Relaxed structures from a DFT study of interstitial Zn in BAs (F-43m)

They can include metastable forms and reference structures, such as a clean host or a free molecule. Learned potentials proposed many of the starting structures, and made any amorphous part.

A periodic cell (As27B27Zn, charge +2), relaxed in r2SCAN:
55
Lattice="-7.1767 0 7.1767 0 7.1767 7.1767 -7.1767 7.1767 0" pbc="T T T"
B -2.365 2.365 0.034
B -4.81 4.808 0.033
B -7.176 7.174 0.022
B -2.376 0.02 2.381
B -4.781 2.395 2.401
B -0.019 2.374 2.381
B -7.156 4.799 2.381
B -2.395 4.778 2.401
B -4.801 7.152 2.381
As -3.588 3.587 3.586
As -5.978 5.974 3.59
As -8.375 8.375 3.59
B -4.815 0.026 4.821
B -7.152 2.36 4.821
B -2.396 2.395 4.784
B -9.539 4.81 4.825
B -4.781 4.777 4.784
B -0.025 4.813 4.821
B -2.361 7.148 4.821
B -7.176 7.175 4.776
B -4.81 9.535 4.826
As -5.977 3.59 5.977
As -8.357 5.995 5.988
As -3.593 5.974 5.976
As -10.76 8.376 5.976
As -5.996 8.354 5.988
As -8.377 10.759 5.977
B -4.806 2.369 7.162
B -7.183 4.773 7.174
B -2.371 4.804 7.162
B -9.579 7.169 7.174
B -4.775 7.18 7.175
B -7.171 9.576 7.174
As -6.009 6.007 8.336
As -8.346 8.344 8.337
As -10.764 10.762 8.26
As -8.373 3.591 8.376
As -10.759 5.976 8.376
As -13.157 8.37 8.377
As -3.594 8.373 8.376
As -5.98 10.758 8.376
As -8.373 13.156 8.378
B -4.838 4.837 9.529
B -9.519 9.515 9.53
B -7.177 7.176 9.581
As -8.374 5.976 10.758
As -10.745 8.253 10.766
As -5.979 8.374 10.758
As -8.259 10.743 10.765
As -13.271 10.785 10.765
Zn -10.767 10.768 10.756
As -10.787 13.275 10.765
As -8.365 8.362 13.171
As -13.164 13.163 13.17
As -10.764 10.761 13.278

A periodic cell (As27B27Zn), relaxed in r2SCAN:
55
Lattice="-7.1767 0 7.1767 0 7.1767 7.1767 -7.1767 7.1767 0" pbc="T T T"
B -2.379 2.376 0.035
B -4.796 4.796 0.035
B -7.176 7.174 0.011
B -2.374 0.034 2.388
B -4.782 2.394 2.393
B -0.036 2.37 2.391
B -7.14 4.803 2.391
B -2.394 4.778 2.393
B -4.803 7.139 2.389
As -3.588 3.586 3.584
As -5.982 5.978 3.59
As -8.371 8.372 3.59
B -4.794 0.024 4.808
B -7.15 2.381 4.811
B -9.555 4.801 4.824
B -4.782 4.782 4.789
B -0.027 4.792 4.811
B -2.382 7.149 4.809
B -7.176 7.175 4.798
B -4.796 9.545 4.827
B -9.571 9.567 4.788
As -5.98 3.587 5.978
As -8.339 6.007 5.991
As -3.59 5.98 5.979
As -6.014 8.343 5.992
As -10.762 8.37 5.979
As -8.374 10.762 5.978
B -4.792 2.381 7.155
B -7.177 4.777 7.181
B -2.383 4.792 7.155
B -9.574 7.172 7.179
B -4.779 7.177 7.18
B -7.177 9.572 7.182
As -10.763 10.763 8.241
As -5.995 5.99 8.35
As -8.36 8.36 8.35
As -8.369 3.59 8.369
As -10.759 5.979 8.367
As -13.162 8.367 8.377
As -3.594 8.371 8.367
As -5.984 10.759 8.369
As -8.367 13.159 8.377
B -4.811 4.823 9.552
B -7.177 7.175 9.583
B -9.543 9.53 9.553
As -8.372 5.977 10.76
As -10.773 8.249 10.762
As -5.981 8.372 10.76
As -13.28 10.754 10.765
Zn -10.769 10.765 10.754
As -8.251 10.774 10.764
As -10.756 13.278 10.761
As -8.373 8.373 13.159
As -13.156 13.152 13.158
As -10.764 10.763 13.26

A periodic cell (As27B27Zn, charge +1, atomic moments summing to 0.5 μB), relaxed in r2SCAN:
55
Lattice="-7.1767 0 7.1767 0 7.1767 7.1767 -7.1767 7.1767 0" pbc="T T T"
B -2.373 2.371 0.034
B -4.803 4.802 0.034
B -7.177 7.175 0.018
B -2.374 0.028 2.385
B -4.782 2.394 2.397
B -0.028 2.372 2.386
B -7.148 4.801 2.386
B -2.394 4.779 2.397
B -4.801 7.145 2.385
As -3.588 3.586 3.585
As -5.98 5.976 3.59
As -8.373 8.374 3.59
B -4.805 0.024 4.814
B -7.151 2.37 4.816
B -2.395 2.393 4.787
B -9.549 4.807 4.827
B -4.781 4.78 4.786
B -0.026 4.803 4.816
B -2.372 7.149 4.814
B -7.177 7.175 4.788
B -4.803 9.542 4.827
As -5.978 3.589 5.977
As -8.348 6.001 5.99
As -3.592 5.977 5.978
As -6.006 8.348 5.99
As -10.762 8.373 5.978
As -8.375 10.76 5.977
B -4.8 2.375 7.158
B -7.179 4.776 7.178
B -2.377 4.798 7.158
B -9.575 7.171 7.177
B -4.778 7.179 7.177
B -7.174 9.574 7.178
As -6.001 5.999 8.342
As -8.352 8.351 8.343
As -10.765 10.763 8.251
As -8.372 3.59 8.372
As -10.759 5.977 8.371
As -13.158 8.369 8.378
As -3.594 8.372 8.371
As -5.982 10.759 8.372
As -8.372 13.156 8.378
B -4.825 4.83 9.541
B -9.529 9.52 9.542
B -7.177 7.175 9.581
Zn -10.766 10.765 10.749
As -8.373 5.976 10.759
As -10.759 8.252 10.764
As -5.98 8.373 10.759
As -13.275 10.768 10.766
As -8.255 10.758 10.766
As -10.771 13.276 10.764
As -8.369 8.367 13.165
As -13.161 13.158 13.165
As -10.765 10.763 13.268

A periodic cell (As64B64Zn), relaxed in r2SCAN:
129
Lattice="-9.5689 0 9.5689 0 9.5689 9.5689 -9.5689 9.5689 0" pbc="T T T"
B -2.39 2.389 0.007
B -4.77 4.761 0.041
B -9.575 9.571 0.013
B -7.201 7.189 0.052
B -4.784 2.391 2.395
B -7.179 4.784 2.397
B -2.393 4.783 2.398
B -4.785 7.176 2.398
B -11.956 9.569 2.394
B -7.175 9.57 2.398
B -9.568 11.96 2.399
As -3.589 3.591 3.594
As -5.982 5.982 3.594
As -8.374 8.375 3.592
As -10.763 10.768 3.597
B -4.765 0.043 4.775
B -7.178 2.391 4.789
B -9.568 4.782 4.786
B -4.786 4.784 4.79
B -0.043 4.76 4.78
B -11.908 7.19 4.767
B -7.177 7.175 4.789
B -2.394 7.176 4.79
B -9.568 9.569 4.79
B -4.783 9.568 4.788
B -7.195 11.917 4.773
B -11.958 11.96 4.788
As -5.981 3.589 5.986
As -8.372 5.981 5.984
As -3.59 5.982 5.987
As -10.751 8.383 5.987
As -5.98 8.375 5.984
As -13.148 10.779 5.988
As -8.382 10.758 5.99
As -10.778 13.15 5.991
B -7.19 0.04 7.198
B -9.572 2.391 7.181
B -11.922 4.763 7.194
B -7.177 4.783 7.181
B -14.332 7.194 7.21
B -9.566 7.175 7.181
B -4.784 7.176 7.182
B -0.05 7.186 7.207
B -11.952 9.573 7.178
B -7.175 9.567 7.181
B -2.393 9.57 7.18
B -4.767 11.922 7.199
B -14.354 11.96 7.182
B -9.579 11.953 7.184
B -7.199 14.324 7.212
B -11.962 14.353 7.185
As -8.373 3.59 8.378
As -10.755 5.984 8.382
As -5.98 5.982 8.375
As -13.139 8.401 8.396
As -8.372 8.375 8.376
As -3.587 8.376 8.38
As -15.55 10.777 8.387
As -10.766 10.766 8.374
As -5.982 10.761 8.384
As -8.407 13.138 8.407
As -13.156 13.158 8.377
As -10.778 15.551 8.392
B -9.568 4.783 9.573
B -11.957 7.172 9.579
B -7.176 7.176 9.57
B -14.357 9.573 9.583
B -9.568 9.567 9.571
B -4.785 9.57 9.573
B -16.746 11.96 9.577
B -11.96 11.958 9.574
B -7.179 11.954 9.581
B -9.58 14.348 9.584
B -14.35 14.352 9.57
B -11.959 16.741 9.577
As -10.764 3.592 10.772
As -13.154 5.983 10.779
As -8.378 5.985 10.759
As -15.55 8.381 10.782
As -10.765 8.376 10.77
As -5.981 8.382 10.758
As -17.94 10.768 10.772
As -13.159 10.765 10.77
As -8.373 10.766 10.77
As -3.59 10.766 10.77
As -15.544 13.149 10.759
As -10.764 13.159 10.769
As -5.984 13.152 10.779
As -13.144 15.549 10.758
As -8.386 15.55 10.781
As -10.766 17.94 10.772
B -7.186 4.763 11.922
B -4.76 7.186 11.915
B -9.574 7.172 11.961
B -11.963 9.567 11.966
B -7.172 9.574 11.957
B -14.35 11.953 11.957
B -9.569 11.959 11.964
B -11.949 14.347 11.954
B -9.571 16.741 11.964
As -15.542 15.554 13.032
As -8.392 8.399 13.145
As -13.125 13.139 13.13
As -10.775 5.984 13.159
As -13.157 8.374 13.162
As -15.547 10.761 13.156
As -10.765 10.766 13.162
As -5.981 10.778 13.155
As -17.938 13.162 13.164
As -8.372 13.16 13.16
As -10.754 15.55 13.15
As -13.152 17.942 13.157
B -7.202 7.202 14.332
B -14.324 14.319 14.331
B -9.579 9.574 14.363
B -11.952 11.953 14.356
Zn -15.551 15.547 15.541
As -13.03 15.556 15.548
As -10.777 8.381 15.557
As -13.151 10.761 15.553
As -8.381 10.776 15.556
As -15.552 13.04 15.554
As -10.756 13.151 15.553
As -18.073 15.552 15.563
As -15.546 18.077 15.556
As -10.766 10.767 17.944
As -13.155 13.156 17.946
As -17.951 17.947 17.953
As -15.556 15.554 18.072

A periodic cell (As64B64Zn, charge +1, atomic moments summing to 0.5 μB), relaxed in r2SCAN:
129
Lattice="-9.5689 0 9.5689 0 9.5689 9.5689 -9.5689 9.5689 0" pbc="T T T"
B -2.386 2.384 0.01
B -4.762 4.758 0.039
B -7.199 7.194 0.043
B -9.575 9.571 0.011
B -4.782 2.391 2.397
B -7.176 4.785 2.399
B -2.393 4.779 2.397
B -9.569 7.175 2.396
B -4.785 7.175 2.399
B -11.954 9.571 2.39
B -7.178 9.568 2.397
B -9.573 11.954 2.392
As -3.591 3.591 3.595
As -5.981 5.982 3.596
As -8.372 8.373 3.593
As -10.765 10.766 3.595
B -4.761 0.036 4.768
B -7.176 2.394 4.79
B -9.566 4.783 4.788
B -4.785 4.784 4.79
B -0.037 4.757 4.769
B -11.92 7.195 4.765
B -7.176 7.175 4.789
B -2.395 7.175 4.789
B -9.568 9.567 4.786
B -4.784 9.566 4.788
B -7.2 11.923 4.767
B -11.961 11.96 4.786
As -5.981 3.592 5.986
As -8.372 5.982 5.984
As -3.59 5.982 5.986
As -10.752 8.382 5.986
As -5.981 8.374 5.984
As -13.148 10.779 5.987
As -8.382 10.756 5.987
As -10.777 13.15 5.987
B -7.196 0.036 7.202
B -9.569 2.391 7.183
B -11.925 4.758 7.203
B -7.176 4.785 7.18
B -14.319 7.207 7.22
B -9.566 7.175 7.18
B -4.785 7.176 7.18
B -0.04 7.193 7.205
B -11.953 9.574 7.177
B -7.176 9.566 7.18
B -2.393 9.567 7.182
B -4.761 11.924 7.204
B -14.354 11.962 7.181
B -9.576 11.954 7.179
B -7.206 14.317 7.217
B -11.963 14.353 7.181
As -8.372 3.591 8.376
As -10.754 5.984 8.384
As -5.981 5.983 8.375
As -13.134 8.402 8.402
As -8.372 8.374 8.375
As -3.589 8.373 8.377
As -15.549 10.778 8.386
As -10.765 10.767 8.377
As -5.982 10.758 8.384
As -8.402 13.136 8.405
As -13.157 13.16 8.376
As -10.776 15.55 8.388
B -7.179 2.392 9.573
B -9.568 4.78 9.572
B -4.784 4.784 9.569
B -11.955 7.171 9.58
B -7.176 7.176 9.569
B -14.357 9.575 9.582
B -9.567 9.567 9.569
B -4.782 9.567 9.571
B -11.961 11.961 9.572
B -7.174 11.954 9.581
B -9.577 14.352 9.582
B -11.96 16.744 9.573
As -10.764 3.591 10.77
As -13.152 5.983 10.781
As -8.38 5.984 10.757
As -15.548 8.382 10.781
As -10.765 8.378 10.769
As -5.981 8.382 10.757
As -17.938 10.766 10.77
As -13.156 10.768 10.771
As -8.375 10.767 10.769
As -3.591 10.765 10.77
As -15.548 13.15 10.758
As -10.766 13.159 10.77
As -5.982 13.152 10.781
As -13.147 15.55 10.757
As -8.382 15.55 10.781
As -10.765 17.938 10.77
B -7.197 4.759 11.927
B -4.76 7.194 11.923
B -9.576 7.171 11.959
B -11.963 9.567 11.967
B -7.172 9.575 11.957
B -14.355 11.955 11.959
B -9.568 11.963 11.966
B -11.953 14.354 11.957
As -15.551 15.553 13.033
As -8.399 8.403 13.137
As -13.128 13.136 13.133
As -10.777 5.983 13.156
As -13.158 8.373 13.162
As -15.548 10.758 13.155
As -10.766 10.768 13.159
As -5.981 10.778 13.155
As -17.946 13.153 13.155
As -8.371 13.16 13.162
As -10.754 15.551 13.153
As -13.15 17.947 13.154
B -7.217 7.214 14.319
B -14.317 14.312 14.324
B -9.579 9.576 14.362
B -11.954 11.954 14.36
Zn -15.549 15.553 15.54
As -10.777 8.381 15.554
As -13.15 10.757 15.553
As -8.381 10.778 15.553
As -15.55 13.037 15.555
As -10.755 13.151 15.553
As -18.067 15.551 15.554
As -13.032 15.552 15.555
As -15.548 18.07 15.553
As -10.765 10.766 17.943
As -13.15 13.15 17.952
As -17.95 17.948 17.953
As -15.549 15.551 18.069

A periodic cell (As64B64Zn, charge +2), relaxed in r2SCAN:
129
Lattice="-9.5689 0 9.5689 0 9.5689 9.5689 -9.5689 9.5689 0" pbc="T T T"
B -0.005 0.006 0.006
B -2.389 2.391 0.004
B -4.759 4.759 0.035
B -7.204 7.203 0.037
B -2.39 0.005 2.391
B -4.776 2.393 2.394
B -0.003 2.391 2.392
B -7.175 4.786 2.401
B -2.392 4.779 2.393
B -9.569 7.186 2.394
B -4.786 7.175 2.4
B -7.184 9.57 2.394
As -3.589 3.591 3.591
As -5.98 5.981 3.595
As -8.371 8.372 3.591
As -10.765 10.765 3.587
B -4.758 0.036 4.759
B -7.175 2.399 4.789
B -2.392 2.393 4.779
B -9.562 4.786 4.787
B -4.784 4.786 4.787
B -0.035 4.759 4.761
B -11.925 7.203 4.759
B -7.177 7.178 4.787
B -2.398 7.176 4.788
B -9.569 9.57 4.779
B -4.785 9.563 4.788
B -7.202 11.925 4.761
As -5.981 3.594 5.982
As -8.368 5.98 5.982
As -3.592 5.981 5.983
As -10.749 8.381 5.984
As -5.98 8.368 5.983
As -8.381 10.749 5.985
As -13.148 10.781 5.984
As -10.779 13.149 5.985
B -7.202 0.033 7.204
B -9.57 2.393 7.185
B -4.787 2.399 7.177
B -11.928 4.76 7.202
B -7.178 4.784 7.18
B -2.399 4.787 7.178
B -14.308 7.218 7.225
B -9.563 7.175 7.177
B -4.783 7.178 7.18
B -0.034 7.203 7.205
B -11.954 9.576 7.17
B -7.175 9.562 7.178
B -2.392 9.57 7.185
B -4.759 11.927 7.203
B -9.577 11.954 7.171
B -7.218 14.308 7.222
As -8.373 3.589 8.374
As -10.752 5.982 8.382
As -5.981 5.981 8.37
As -13.13 8.402 8.4
As -8.373 8.372 8.374
As -3.588 8.374 8.374
As -15.548 10.78 8.382
As -10.765 10.763 8.378
As -5.982 10.751 8.382
As -8.402 13.129 8.402
As -13.157 13.156 8.374
As -10.78 15.547 8.383
B -7.184 2.393 9.572
B -9.57 4.779 9.571
B -4.786 4.786 9.564
B -11.957 7.17 9.576
B -7.175 7.175 9.565
B -2.392 7.185 9.571
B -14.362 9.575 9.576
B -9.568 9.567 9.571
B -4.777 9.57 9.571
B -11.963 11.961 9.569
B -7.169 11.956 9.577
B -9.575 14.362 9.577
As -10.765 3.585 10.766
As -13.15 5.982 10.781
As -8.381 5.982 10.753
As -15.548 8.381 10.782
As -10.767 8.373 10.766
As -5.982 8.382 10.752
As -17.945 10.766 10.768
As -13.155 10.763 10.765
As -8.374 10.765 10.765
As -3.585 10.766 10.766
As -15.547 13.149 10.753
As -5.983 13.149 10.782
As -10.764 13.152 10.765
As -13.148 15.546 10.751
As -8.382 15.547 10.783
As -10.766 17.946 10.767
B -7.201 4.759 11.93
B -4.758 7.203 11.927
B -9.576 7.171 11.956
B -11.962 9.568 11.964
B -7.169 9.577 11.956
B -14.36 11.954 11.955
B -9.568 11.961 11.964
B -11.953 14.36 11.954
As -15.549 15.551 13.037
As -8.4 8.401 13.13
As -13.129 13.13 13.129
As -10.75 15.547 13.149
As -10.779 5.983 13.151
As -13.156 8.372 13.158
As -15.547 10.751 13.15
As -10.764 10.763 13.158
As -5.982 10.781 13.15
As -17.946 13.152 13.154
As -8.373 13.155 13.158
As -13.152 17.947 13.153
B -7.224 7.221 14.309
B -14.309 14.306 14.314
B -9.575 9.575 14.363
B -11.955 11.955 14.361
As -10.779 8.381 15.55
As -13.149 10.751 15.549
As -8.381 10.78 15.55
As -10.752 13.149 15.548
Zn -15.551 15.553 15.548
As -13.036 15.552 15.55
As -15.548 18.065 15.549
As -15.55 13.037 15.551
As -18.063 15.551 15.55
As -10.766 10.766 17.945
As -13.151 13.152 17.948
As -17.948 17.949 17.95
As -15.55 15.551 18.065

A periodic cell (As27B27Zn, charge +2), relaxed in HSE06:
55
Lattice="-7.1767 0 7.1767 0 7.1767 7.1767 -7.1767 7.1767 0" pbc="T T T"
B -2.365 2.365 0.034
B -4.81 4.808 0.033
B -7.176 7.174 0.022
B -2.376 0.02 2.381
B -4.781 2.395 2.401
B -0.019 2.374 2.381
B -7.156 4.799 2.381
B -2.395 4.778 2.401
B -4.801 7.152 2.381
As -3.588 3.587 3.586
As -5.978 5.974 3.59
As -8.375 8.375 3.59
B -4.815 0.026 4.821
B -7.152 2.36 4.821
B -2.396 2.395 4.784
B -9.539 4.81 4.825
B -4.781 4.777 4.784
B -0.025 4.813 4.821
B -2.361 7.148 4.821
B -7.176 7.175 4.776
B -4.81 9.535 4.826
As -5.977 3.59 5.977
As -8.357 5.995 5.988
As -3.593 5.974 5.976
As -10.76 8.376 5.976
As -5.996 8.354 5.988
As -8.377 10.759 5.977
B -4.806 2.369 7.162
B -7.183 4.773 7.174
B -2.371 4.804 7.162
B -9.579 7.169 7.174
B -4.775 7.18 7.175
B -7.171 9.576 7.174
As -6.009 6.007 8.336
As -8.346 8.344 8.337
As -10.764 10.762 8.26
As -8.373 3.591 8.376
As -10.759 5.976 8.376
As -13.157 8.37 8.377
As -3.594 8.373 8.376
As -5.98 10.758 8.376
As -8.373 13.156 8.378
B -4.838 4.837 9.529
B -9.519 9.515 9.53
B -7.177 7.176 9.581
As -8.374 5.976 10.758
As -10.745 8.253 10.766
As -5.979 8.374 10.758
As -8.259 10.743 10.765
As -13.271 10.785 10.765
Zn -10.767 10.768 10.756
As -10.787 13.275 10.765
As -8.365 8.362 13.171
As -13.164 13.163 13.17
As -10.764 10.761 13.278

A periodic cell (As27B27Zn, charge +1, net moment 1 μB), relaxed in HSE06:
55
Lattice="-7.1767 0 7.1767 0 7.1767 7.1767 -7.1767 7.1767 0" pbc="T T T"
B -2.373 2.371 0.034
B -4.803 4.802 0.034
B -7.177 7.175 0.018
B -2.374 0.028 2.385
B -4.782 2.394 2.397
B -0.028 2.372 2.386
B -7.148 4.801 2.386
B -2.394 4.779 2.397
B -4.801 7.145 2.385
As -3.588 3.586 3.585
As -5.98 5.976 3.59
As -8.373 8.374 3.59
B -4.805 0.024 4.814
B -7.151 2.37 4.816
B -2.395 2.393 4.787
B -9.549 4.807 4.827
B -4.781 4.78 4.786
B -0.026 4.803 4.816
B -2.372 7.149 4.814
B -7.177 7.175 4.788
B -4.803 9.542 4.827
As -5.978 3.589 5.977
As -8.348 6.001 5.99
As -3.592 5.977 5.978
As -6.006 8.348 5.99
As -10.762 8.373 5.978
As -8.375 10.76 5.977
B -4.8 2.375 7.158
B -7.179 4.776 7.178
B -2.377 4.798 7.158
B -9.575 7.171 7.177
B -4.778 7.179 7.177
B -7.174 9.574 7.178
As -6.001 5.999 8.342
As -8.352 8.351 8.343
As -10.765 10.763 8.251
As -8.372 3.59 8.372
As -10.759 5.977 8.371
As -13.158 8.369 8.378
As -3.594 8.372 8.371
As -5.982 10.759 8.372
As -8.372 13.156 8.378
B -4.825 4.83 9.541
B -9.529 9.52 9.542
B -7.177 7.175 9.581
Zn -10.766 10.765 10.749
As -8.373 5.976 10.759
As -10.759 8.252 10.764
As -5.98 8.373 10.759
As -13.275 10.768 10.766
As -8.255 10.758 10.766
As -10.771 13.276 10.764
As -8.369 8.367 13.165
As -13.161 13.158 13.165
As -10.765 10.763 13.268

A periodic cell (As27B27Zn), relaxed in HSE06:
55
Lattice="-7.1767 0 7.1767 0 7.1767 7.1767 -7.1767 7.1767 0" pbc="T T T"
B -2.381 2.377 0.032
B -4.795 4.795 0.031
B -7.176 7.175 0.011
B -2.374 0.032 2.39
B -4.782 2.394 2.393
B -0.035 2.369 2.392
B -7.142 4.803 2.393
B -2.394 4.78 2.393
B -4.801 7.141 2.391
As -3.588 3.587 3.584
As -5.983 5.979 3.587
As -8.37 8.371 3.587
B -4.792 0.023 4.807
B -7.15 2.383 4.81
B -9.551 4.807 4.83
B -4.784 4.784 4.789
B -0.026 4.79 4.81
B -2.385 7.15 4.808
B -7.177 7.175 4.799
B -4.801 9.541 4.832
B -9.569 9.566 4.789
As -5.98 3.587 5.979
As -8.334 6.011 5.995
As -3.589 5.98 5.98
As -6.02 8.339 5.995
As -10.764 8.37 5.979
As -8.372 10.763 5.979
B -4.792 2.382 7.157
B -7.177 4.777 7.183
B -2.384 4.791 7.157
B -9.574 7.172 7.18
B -4.779 7.178 7.18
B -7.176 9.573 7.183
As -10.765 10.763 8.244
As -5.997 5.993 8.347
As -8.356 8.357 8.348
As -8.37 3.587 8.369
As -10.762 5.979 8.366
As -13.162 8.366 8.377
As -3.591 8.371 8.367
As -5.984 10.763 8.369
As -8.367 13.16 8.377
B -4.816 4.827 9.549
B -9.538 9.525 9.549
B -7.176 7.175 9.584
As -8.372 5.978 10.762
As -10.773 8.254 10.761
As -5.981 8.372 10.762
As -13.278 10.751 10.765
Zn -10.768 10.764 10.75
As -8.254 10.775 10.766
As -10.756 13.273 10.761
As -8.374 8.374 13.156
As -10.764 10.762 13.249
As -13.156 13.153 13.157

A periodic cell (As27B27Zn, charge +2), relaxed in DD-RSH-CAM:
55
Lattice="-7.1767 0 7.1767 0 7.1767 7.1767 -7.1767 7.1767 0" pbc="T T T"
B -2.367 2.365 0.032
B -4.809 4.806 0.032
B -7.176 7.175 0.021
B -2.375 0.02 2.381
B -4.781 2.395 2.4
B -0.02 2.374 2.381
B -7.157 4.799 2.382
B -2.395 4.778 2.4
B -4.8 7.153 2.382
As -3.588 3.586 3.586
As -5.979 5.975 3.587
As -8.374 8.375 3.588
B -4.813 0.024 4.819
B -7.152 2.362 4.819
B -2.395 2.394 4.785
B -9.534 4.818 4.834
B -4.782 4.779 4.785
B -0.023 4.811 4.819
B -2.364 7.149 4.819
B -7.177 7.175 4.776
B -4.817 9.53 4.834
As -5.977 3.589 5.976
As -8.354 5.998 5.992
As -3.591 5.974 5.977
As -10.763 8.375 5.976
As -6 8.352 5.992
As -8.375 10.761 5.976
B -4.805 2.37 7.162
B -7.181 4.773 7.176
B -2.372 4.802 7.162
B -9.579 7.17 7.176
B -4.774 7.179 7.176
B -7.172 9.577 7.176
As -6.009 6.008 8.336
As -8.344 8.342 8.337
As -10.765 10.763 8.261
As -8.374 3.589 8.374
As -10.761 5.976 8.374
As -13.156 8.371 8.376
As -3.592 8.373 8.375
As -5.98 10.761 8.375
As -8.373 13.155 8.376
B -4.842 4.842 9.526
B -9.512 9.509 9.526
B -7.176 7.175 9.582
As -8.375 5.975 10.759
As -10.746 8.256 10.765
As -5.978 8.374 10.759
As -8.26 10.744 10.765
As -13.271 10.781 10.764
Zn -10.766 10.766 10.756
As -10.784 13.273 10.764
As -8.366 8.363 13.168
As -13.164 13.163 13.169
As -10.764 10.762 13.275

A periodic cell (As27B27Zn, charge +1, net moment 1 μB), relaxed in DD-RSH-CAM:
55
Lattice="-7.1767 0 7.1767 0 7.1767 7.1767 -7.1767 7.1767 0" pbc="T T T"
B -2.375 2.373 0.03
B -4.801 4.8 0.03
B -7.176 7.175 0.014
B -2.375 0.026 2.387
B -4.782 2.394 2.397
B -0.026 2.372 2.388
B -7.15 4.801 2.388
B -2.395 4.779 2.397
B -4.801 7.148 2.387
As -3.588 3.587 3.585
As -5.981 5.977 3.587
As -8.372 8.372 3.587
B -4.803 0.023 4.814
B -7.152 2.372 4.815
B -9.54 4.816 4.838
B -4.783 4.782 4.786
B -0.024 4.801 4.815
B -7.176 7.175 4.787
B -2.373 7.15 4.814
B -4.813 9.533 4.838
B -9.57 9.568 4.786
As -5.979 3.588 5.978
As -8.341 6.008 5.994
As -3.591 5.977 5.978
As -6.012 8.342 5.994
As -10.763 8.373 5.978
As -8.374 10.761 5.978
B -4.8 2.375 7.162
B -7.179 4.774 7.18
B -2.376 4.798 7.162
B -9.578 7.171 7.179
B -4.776 7.179 7.179
B -7.174 9.575 7.18
As -6.005 6.002 8.34
As -8.348 8.347 8.34
As -10.765 10.763 8.252
As -8.371 3.588 8.372
As -10.762 5.977 8.371
As -13.161 8.367 8.377
As -3.591 8.373 8.371
As -5.981 10.762 8.372
As -8.369 13.159 8.377
B -4.832 4.837 9.535
B -9.521 9.513 9.536
B -7.176 7.175 9.584
As -8.374 5.976 10.76
As -10.76 8.255 10.763
As -5.979 8.374 10.76
As -13.272 10.766 10.765
Zn -10.765 10.764 10.75
As -8.258 10.76 10.765
As -10.769 13.271 10.763
As -8.37 8.369 13.162
As -13.16 13.157 13.162
As -10.765 10.763 13.257

A periodic cell (As27B27Zn), relaxed in DD-RSH-CAM:
55
Lattice="-7.1767 0 7.1767 0 7.1767 7.1767 -7.1767 7.1767 0" pbc="T T T"
B -2.38 2.376 0.03
B -4.796 4.796 0.03
B -7.176 7.175 0.013
B -2.373 0.03 2.39
B -4.781 2.395 2.393
B -0.032 2.368 2.392
B -7.145 4.804 2.393
B -2.395 4.779 2.393
B -4.802 7.143 2.391
As -3.588 3.587 3.583
As -5.984 5.979 3.586
As -8.369 8.371 3.587
B -4.793 0.023 4.81
B -7.151 2.382 4.813
B -9.544 4.813 4.837
B -4.783 4.784 4.788
B -0.025 4.792 4.813
B -2.383 7.15 4.81
B -7.177 7.175 4.797
B -4.808 9.535 4.838
B -9.569 9.566 4.789
As -5.98 3.588 5.978
As -8.331 6.014 5.997
As -3.59 5.979 5.979
As -6.023 8.336 5.997
As -10.764 8.37 5.978
As -8.372 10.763 5.978
B -4.793 2.381 7.159
B -7.177 4.774 7.185
B -2.383 4.791 7.16
B -9.577 7.171 7.181
B -4.776 7.179 7.181
B -7.176 9.575 7.185
As -10.765 10.763 8.243
As -6.001 5.998 8.344
As -8.352 8.352 8.344
As -8.369 3.587 8.369
As -10.762 5.979 8.366
As -13.163 8.365 8.376
As -3.591 8.371 8.367
As -5.985 10.763 8.369
As -8.366 13.161 8.375
B -4.821 4.832 9.543
B -9.533 9.519 9.543
B -7.176 7.175 9.588
As -8.372 5.977 10.762
As -10.772 8.253 10.76
As -5.981 8.373 10.761
As -13.278 10.752 10.764
Zn -10.768 10.764 10.751
As -8.254 10.774 10.765
As -10.757 13.274 10.759
As -8.372 8.372 13.156
As -10.764 10.762 13.247
As -13.158 13.154 13.157
